Relaxed structures: Mn4Te3Se

A uniaxial stress strained Mn4Te3Se along [0001]. Positive strain is tensile. Indices refer to the conventional cell of the ordered crystal (R-3m). On the cubic axes of the simpler crystal in which Te and Se aren't told apart, [0001] is of the type <111>. The atoms and the rest of the lattice relaxed, so that the only stress is the imposed one.

Mn4Te3Se (R-3m), -0.75% uniaxial strain along [0001], spin-polarized, relaxed in PBEsol (GPAW):
{"group": "R-3m", "cell": {"a": 7.912, "c": 9.572}, "sites": [["Mn", "3b", 0, 0, 0.5], ["Mn", "9d", 0, 0.5, 0.5], ["Se", "3a", 0, 0, 0], ["Te", "9e", 0, 0.5, 0]]}

Mn4Te3Se (R-3m), +0.75% uniaxial strain along [0001], spin-polarized, relaxed in PBEsol (GPAW):
{"group": "R-3m", "cell": {"a": 7.874, "c": 9.717}, "sites": [["Mn", "3b", 0, 0, 0.5], ["Mn", "9d", 0, 0.5, 0.5], ["Se", "3a", 0, 0, 0], ["Te", "9e", 0, 0.5, 0]]}

Mn4Te3Se (R-3m), +1.5% uniaxial strain along [0001], spin-polarized, relaxed in PBEsol (GPAW):
{"group": "R-3m", "cell": {"a": 7.854, "c": 9.789}, "sites": [["Mn", "3a", 0, 0, 0], ["Mn", "9e", 0, 0.5, 0], ["Se", "3b", 0, 0, 0.5], ["Te", "9d", 0, 0.5, 0.5]]}

Mn4Te3Se (R-3m), +1.5% uniaxial strain along [0001], other dimensions held, spin-polarized, relaxed in PBEsol (GPAW):
{"group": "R-3m", "cell": {"a": 7.893, "c": 9.789}, "sites": [["Mn", "3a", 0, 0, 0], ["Mn", "9e", 0, 0.5, 0], ["Se", "3b", 0, 0, 0.5], ["Te", "9d", 0, 0.5, 0.5]]}
